Relaxed structures: Nb

Biaxial strain was applied to pure Nb in the (001) plane. Positive strain is tensile. The atoms and the rest of the lattice relaxed, so that the only stress is the imposed one.

Nb (Im-3m), relaxed in SG4 (VASP):
{"group": "Im-3m", "cell": {"a": 3.27}, "sites": [["Nb", "2a", 0, 0, 0]]}

Nb (Im-3m), -2% biaxial strain in the (001) plane, relaxed in r2SCAN (our DFT code):
{"group": "I4/mmm", "cell": {"a": 3.236, "c": 3.376}, "sites": [["Nb", "2a", 0, 0, 0]]}

Nb (Im-3m), -2% biaxial strain in the (001) plane, relaxed in PBEsol (our DFT code):
{"group": "I4/mmm", "cell": {"a": 3.205, "c": 3.339}, "sites": [["Nb", "2a", 0, 0, 0]]}

Nb (Im-3m), -2% biaxial strain in the (001) plane, relaxed in LDA (VASP):
{"group": "I4/mmm", "cell": {"a": 3.198, "c": 3.334}, "sites": [["Nb", "2a", 0, 0, 0]]}

Nb (Im-3m), -2% biaxial strain in the (001) plane, relaxed in SG4 (VASP):
{"group": "I4/mmm", "cell": {"a": 3.204, "c": 3.339}, "sites": [["Nb", "2a", 0, 0, 0]]}

Nb (Im-3m), -2% biaxial strain in the (001) plane, relaxed in vdW-DF-cx (SIESTA):
{"group": "I4/mmm", "cell": {"a": 3.213, "c": 3.349}, "sites": [["Nb", "2a", 0, 0, 0]]}

Nb (Im-3m), -1% biaxial strain in the (001) plane, relaxed in r2SCAN (our DFT code):
{"group": "I4/mmm", "cell": {"a": 3.269, "c": 3.337}, "sites": [["Nb", "2a", 0, 0, 0]]}

Nb (Im-3m), -1% biaxial strain in the (001) plane, relaxed in LDA (VASP):
{"group": "I4/mmm", "cell": {"a": 3.23, "c": 3.299}, "sites": [["Nb", "2a", 0, 0, 0]]}

Nb (Im-3m), -1% biaxial strain in the (001) plane, relaxed in SG4 (VASP):
{"group": "I4/mmm", "cell": {"a": 3.237, "c": 3.304}, "sites": [["Nb", "2a", 0, 0, 0]]}

Nb (Im-3m), -1% biaxial strain in the (001) plane, relaxed in vdW-DF-cx (SIESTA):
{"group": "I4/mmm", "cell": {"a": 3.246, "c": 3.314}, "sites": [["Nb", "2a", 0, 0, 0]]}

Nb (Im-3m), +1% biaxial strain in the (001) plane, relaxed in r2SCAN (our DFT code):
{"group": "I4/mmm", "cell": {"a": 3.335, "c": 3.266}, "sites": [["Nb", "2a", 0, 0, 0]]}

Nb (Im-3m), +1% biaxial strain in the (001) plane, relaxed in LDA (VASP):
{"group": "I4/mmm", "cell": {"a": 3.296, "c": 3.224}, "sites": [["Nb", "2a", 0, 0, 0]]}

Nb (Im-3m), +1% biaxial strain in the (001) plane, relaxed in SG4 (VASP):
{"group": "I4/mmm", "cell": {"a": 3.302, "c": 3.234}, "sites": [["Nb", "2a", 0, 0, 0]]}

Nb (Im-3m), +1% biaxial strain in the (001) plane, relaxed in vdW-DF-cx (SIESTA):
{"group": "I4/mmm", "cell": {"a": 3.311, "c": 3.24}, "sites": [["Nb", "2a", 0, 0, 0]]}

Nb (Im-3m), +2% biaxial strain in the (001) plane, relaxed in r2SCAN (our DFT code):
{"group": "I4/mmm", "cell": {"a": 3.368, "c": 3.223}, "sites": [["Nb", "2a", 0, 0, 0]]}

Nb (Im-3m), +2% biaxial strain in the (001) plane, relaxed in LDA (VASP):
{"group": "I4/mmm", "cell": {"a": 3.328, "c": 3.181}, "sites": [["Nb", "2a", 0, 0, 0]]}

Nb (Im-3m), +2% biaxial strain in the (001) plane, relaxed in SG4 (VASP):
{"group": "I4/mmm", "cell": {"a": 3.335, "c": 3.192}, "sites": [["Nb", "2a", 0, 0, 0]]}

Nb (Im-3m), +2% biaxial strain in the (001) plane, relaxed in vdW-DF-cx (SIESTA):
{"group": "I4/mmm", "cell": {"a": 3.344, "c": 3.2}, "sites": [["Nb", "2a", 0, 0, 0]]}

Nb (Im-3m), +2% biaxial strain in the (001) plane, other dimensions held, relaxed in r2SCAN (our DFT code):
{"group": "I4/mmm", "cell": {"a": 3.368, "c": 3.302}, "sites": [["Nb", "2a", 0, 0, 0]]}

Nb (Im-3m), +2% biaxial strain in the (001) plane, other dimensions held, relaxed in LDA (VASP):
{"group": "I4/mmm", "cell": {"a": 3.328, "c": 3.263}, "sites": [["Nb", "2a", 0, 0, 0]]}

Nb (Im-3m), +2% biaxial strain in the (001) plane, other dimensions held, relaxed in SG4 (VASP):
{"group": "I4/mmm", "cell": {"a": 3.335, "c": 3.27}, "sites": [["Nb", "2a", 0, 0, 0]]}

Nb (Im-3m), +2% biaxial strain in the (001) plane, other dimensions held, relaxed in vdW-DF-cx (SIESTA):
{"group": "I4/mmm", "cell": {"a": 3.344, "c": 3.279}, "sites": [["Nb", "2a", 0, 0, 0]]}
